Computed properties of RhPtCu2 (P3m1)

This crystal was derived from RhCoCu2 (P3m1; itself made from Co by substitution) by replacing Co by Pt.

How was it computed?
PBE: plane-wave DFT (VASP), gave the structure
MACE-MPA-0: machine-learned potential, relaxed for itself
r2SCAN: meta-GGA DFT (GPAW), at the PBE geometry

Computing times, on virtual CPUs of a shared server
Method | k-points | One run
PBE (VASP) | 15×15×4 | not given
r2SCAN (GPAW) | 15×15×4 | 5.2 min on 8 CPUs
MACE-MPA-0 | n/a | under 1 s on 1 CPU
One run is the wall time to compute the 4-atom cell from scratch, at fixed geometry with those k-points, plus any analysis of its bands, orbitals and charges, which differs between methods.

Bulk RhPtCu2 was computed with parallel spins. At its relaxed geometry under PBE, the lower of two antiparallel starts ends within 15 meV per magnetic atom, so the true order is left open.

Where are the atoms?
The crystal is trigonal (P3m1). Its primitive cell in JSON:
{"lattice_angstrom": [[2.3382, 1.3499, 0.0], [-2.3382, 1.3499, 0.0], [0.0, 0.0, 8.6746]], "species": ["Pt", "Cu", "Cu", "Rh"], "fractional": [[0.0, 0.0, 0.992], [0.0, 0.0, 0.5072], [0.6667, 0.3333, 0.7394], [0.3333, 0.6667, 0.2614]]}

What is known of its stability?
At 0 K, MACE-MPA-0 finds no imaginary vibration in a supercell of 64 atoms.

What does the calculation predict?
Method | Formation energy (eV/atom) | Spin moment per atom (μB) | Volume per atom (Å³) | Bulk modulus (GPa)
PBE | 0.015 | 0.18 | 13.69 | n/a
MACE-MPA-0 | 0.000 | n/a | 13.79 | 184
r2SCAN | n/a | 0.25 | n/a | n/a

It has no band gap in PBE, and the states at the Fermi level are mainly Rh d and Pt d. With 20×20×6 k-points in place of 15×15×4, PBE gives a spin moment per atom of 0.14 μB. All-electron PBEsol in the program FLEUR disagrees on the spin moment per atom, giving 0.00 μB.